Relaxed structures: NaYIr5Au5

In NaYIr5Au5, every Au atom was replaced by Cu or Ag. Each began in the structure of NaYIr5Au5, and the atoms and the lattice relaxed within its symmetry.

NaYIr5Cu5 (Cmm2), held on the lattice of NaYIr5Au5, relaxed in PBEsol (VASP):
{"group": "Cmm2", "cell": {"a": 5.331, "b": 9.305, "c": 8.871}, "sites": [["Cu", "2b", 0, 0.5, 0.7535], ["Cu", "4c", 0.25, 0.25, 0.2491], ["Cu", "4e", 0, 0.3343, 0.4882], ["Ir", "2b", 0, 0.5, 0.1889], ["Ir", "4c", 0.25, 0.25, 0.743], ["Ir", "4e", 0, 0.3006, 0.9951], ["Na", "2a", 0, 0, 0.0311], ["Y", "2a", 0, 0, 0.5757]]}
